Relaxed structures: HfRu3C

In HfRu3C, one C atom in 8 was replaced by B, F or P. All runs used one cell of 40 atoms, in which the atoms and the lattice relaxed.

B substituting for C in HfRu3C (Pm-3m), 1 in 8, relaxed in r2SCAN:
{"group": "Pm-3m", "cell": {"a": 8.127}, "sites": [["B", "1a", 0, 0, 0], ["C", "1b", 0.5, 0.5, 0.5], ["C", "3c", 0, 0.5, 0.5], ["C", "3d", 0, 0, 0.5], ["Hf", "8g", 0.2484, 0.2484, 0.2484], ["Ru", "6e", 0, 0, 0.2533], ["Ru", "6f", 0.25, 0.5, 0.5], ["Ru", "12h", 0, 0.2504, 0.5]]}

B substituting for C in HfRu3C (Pm-3m), 1 in 8, relaxed in PBEsol:
{"group": "Pm-3m", "cell": {"a": 8.086}, "sites": [["B", "1a", 0, 0, 0], ["C", "1b", 0.5, 0.5, 0.5], ["C", "3c", 0, 0.5, 0.5], ["C", "3d", 0, 0, 0.5], ["Hf", "8g", 0.2485, 0.2485, 0.2485], ["Ru", "6e", 0, 0, 0.2534], ["Ru", "6f", 0.25, 0.5, 0.5], ["Ru", "12h", 0, 0.2504, 0.5]]}

B substituting for C in HfRu3C (Pm-3m), 1 in 8, relaxed in r2SCAN+SOC:
{"group": "Pm-3m", "cell": {"a": 8.126}, "sites": [["B", "1a", 0, 0, 0], ["C", "1b", 0.5, 0.5, 0.5], ["C", "3c", 0, 0.5, 0.5], ["C", "3d", 0, 0, 0.5], ["Hf", "8g", 0.2484, 0.2484, 0.2484], ["Ru", "6e", 0, 0, 0.2533], ["Ru", "6f", 0.25, 0.5, 0.5], ["Ru", "12h", 0, 0.2504, 0.5]]}

F substituting for C in HfRu3C (Pm-3m), 1 in 8, relaxed in r2SCAN:
{"group": "Pm-3m", "cell": {"a": 8.152}, "sites": [["C", "1b", 0.5, 0.5, 0.5], ["C", "3c", 0, 0.5, 0.5], ["C", "3d", 0, 0, 0.5], ["F", "1a", 0, 0, 0], ["Hf", "8g", 0.2492, 0.2492, 0.2492], ["Ru", "6e", 0, 0, 0.2628], ["Ru", "6f", 0.2504, 0.5, 0.5], ["Ru", "12h", 0, 0.2525, 0.5]]}

F substituting for C in HfRu3C (Pm-3m), 1 in 8, relaxed in PBEsol:
{"group": "Pm-3m", "cell": {"a": 8.11}, "sites": [["C", "1b", 0.5, 0.5, 0.5], ["C", "3c", 0, 0.5, 0.5], ["C", "3d", 0, 0, 0.5], ["F", "1a", 0, 0, 0], ["Hf", "8g", 0.2488, 0.2488, 0.2488], ["Ru", "6e", 0, 0, 0.2624], ["Ru", "6f", 0.2504, 0.5, 0.5], ["Ru", "12h", 0, 0.2523, 0.5]]}

F substituting for C in HfRu3C (Pm-3m), 1 in 8, relaxed in r2SCAN+SOC:
{"group": "Pm-3m", "cell": {"a": 8.151}, "sites": [["C", "1b", 0.5, 0.5, 0.5], ["C", "3c", 0, 0.5, 0.5], ["C", "3d", 0, 0, 0.5], ["F", "1a", 0, 0, 0], ["Hf", "8g", 0.2492, 0.2492, 0.2492], ["Ru", "6e", 0, 0, 0.2629], ["Ru", "6f", 0.2504, 0.5, 0.5], ["Ru", "12h", 0, 0.2525, 0.5]]}

P substituting for C in HfRu3C (Pm-3m), 1 in 8, relaxed in r2SCAN:
{"group": "Pm-3m", "cell": {"a": 8.183}, "sites": [["C", "1b", 0.5, 0.5, 0.5], ["C", "3c", 0, 0.5, 0.5], ["C", "3d", 0, 0, 0.5], ["Hf", "8g", 0.2515, 0.2515, 0.2515], ["P", "1a", 0, 0, 0], ["Ru", "6e", 0, 0, 0.2624], ["Ru", "6f", 0.2505, 0.5, 0.5], ["Ru", "12h", 0, 0.2514, 0.5]]}

P substituting for C in HfRu3C (Pm-3m), 1 in 8, relaxed in PBEsol:
{"group": "Pm-3m", "cell": {"a": 8.142}, "sites": [["C", "1b", 0.5, 0.5, 0.5], ["C", "3c", 0, 0.5, 0.5], ["C", "3d", 0, 0, 0.5], ["Hf", "8g", 0.2514, 0.2514, 0.2514], ["P", "1a", 0, 0, 0], ["Ru", "6e", 0, 0, 0.2626], ["Ru", "6f", 0.2504, 0.5, 0.5], ["Ru", "12h", 0, 0.2514, 0.5]]}

P substituting for C in HfRu3C (Pm-3m), 1 in 8, relaxed in r2SCAN+SOC:
{"group": "Pm-3m", "cell": {"a": 8.182}, "sites": [["C", "1b", 0.5, 0.5, 0.5], ["C", "3c", 0, 0.5, 0.5], ["C", "3d", 0, 0, 0.5], ["Hf", "8g", 0.2515, 0.2515, 0.2515], ["P", "1a", 0, 0, 0], ["Ru", "6e", 0, 0, 0.2624], ["Ru", "6f", 0.2505, 0.5, 0.5], ["Ru", "12h", 0, 0.2514, 0.5]]}
